Computed properties of HfZr4 (P-6m2)

The starting structure is that of Zr (P6_3/mmc), with 1/5 of the Zr replaced by Hf in one ordered arrangement.

Method
Our DFT code relaxed the cell in r2SCAN, with our DFT code's soft PAW datasets, plane waves to 500 eV, Gaussian smearing of 0.1 eV. A copy was also relaxed with PBEsol (our DFT code) and the machine-learned potential PET-OMat-S.

Computing times, on virtual CPUs of a shared Intel Xeon (Granite Rapids) server
Method | k-points | One run
r2SCAN (our DFT code) | 11×11×1 | 2.3 min on 1 CPU
r2SCAN (VASP) | 11×11×1 | not given
PBEsol (our DFT code) | 11×11×1 | 68 s on 1 CPU
r2SCAN+D3(BJ)-ATM (our DFT code) | 11×11×1 | 57 s on 1 CPU
PET-OMat-S | n/a | under 1 s on 1 CPU
One run is the wall time to compute the 10-atom cell from scratch, at fixed geometry with those k-points, plus any analysis of its bands, orbitals and charges, which differs between methods.

The density of states is a broadened average over interpolated bands, and can be 20% or more from the value at the Fermi level itself. The k-mesh alone can make changes of about 3% in the density of states, so its trend here is hardly resolved.

Structure
The crystal is hexagonal (P-6m2). Its primitive cell in POSCAR format:
HfZr4
1.0
3.2359 0 0
-1.618 2.8024 0
0 0 25.6546
Zr Hf
8 2
Direct
0.3333 0.6667 0.8992
0 0 0
0.3333 0.6667 0.1008
0.3333 0.6667 0.2985
0 0 0.3997
0.3333 0.6667 0.5
0 0 0.6003
0.3333 0.6667 0.7015
0 0 0.8003
0 0 0.1997

Stability
At 0 K, PBEsol finds no imaginary vibration at the zone centre.

Properties
Formation energy (eV/atom): r2SCAN gives 0.000, PBEsol gives −0.003, PET-OMat-S gives 0.001
Bulk modulus (GPa): PBEsol gives 103, PET-OMat-S gives 92
Density of states within 0.4 eV of E_F (states/eV per atom): r2SCAN gives 0.98, PBEsol gives 1.13
Shear modulus (GPa): PBEsol gives 42, PET-OMat-S gives 35